Monoclinic Ca2WO3F4 from first principles

Ca2WO3F4 was derived from Ba2WO3F4 (Cc) by replacing Ba by Ca.

How was it computed?
PBEsol: plane-wave DFT (VASP), gave the structure
HSE06: hybrid DFT (VASP), at the PBEsol geometry
PET-OMAD-S: machine-learned potential, relaxed for itself

Computing times, on virtual CPUs of a shared Intel Xeon server
Method | k-points | One run
PBEsol (VASP) | 3×3×4 | not given
r2SCAN (GPAW) | 3×3×4 | 6.3 min on 8 CPUs
TASK (VASP) | 3×3×4 | not given
CAM-B3LYP (VASP) | 2×2×2 | not given
HSE06 (VASP) | 2×2×2 | not given
PET-OMAD-S | n/a | under 1 s on 1 CPU
One run is the wall time to compute the 20-atom cell from scratch, at fixed geometry with those k-points, plus any analysis of its bands, orbitals and charges, which differs between methods.

An atom moved by 1.2 Å as the cell relaxed, so its bonds may not be those that it was built with. Spin-orbit coupling is left out of the properties listed below, though the crystal holds W.

Where are the atoms?
Monoclinic, Cc (No. 9), with a = 11.513 Å, b = 8.519 Å, c = 7.156 Å, β = 124.7°
O 4a (0.0434, 0.416, 0.351), 4a (0.2652, 0.168, 0.642), 4a (0.3564, 0.093, 0.395)
F 4a (0.0025, 0.112, 0.162), 4a (0.1863, 0.106, 0.937), 4a (0.3181, 0.511, 0.236), 4a (0.4439, 0.194, 0.124)
Ca 4a (0.0345, 0.108, 0.519), 4a (0.2621, 0.357, 0.417)
W 4a (0.3721, 0.003, 0.678)

What is known of its stability?
At 0 K, PET-OMAD-S finds almost no stiffness against one strain.

What does the calculation predict?
Property | Method and value
Band gap (eV) | PBEsol gives 3.44, HSE06 gives 4.90
Formation energy (eV/atom) | PBEsol gives −3.132
Volume per atom (Å³) | PBEsol gives 14.43, PET-OMAD-S gives 14.73

In PBEsol the gap is nearly direct; the valence edge is mainly O p; the conduction edge is mainly W d. CAM-B3LYP typically makes a semiconductor's gap 2.5 eV too wide. The hybrid CAM-B3LYP in the program VASP disagrees on the band gap, giving 8.06 eV.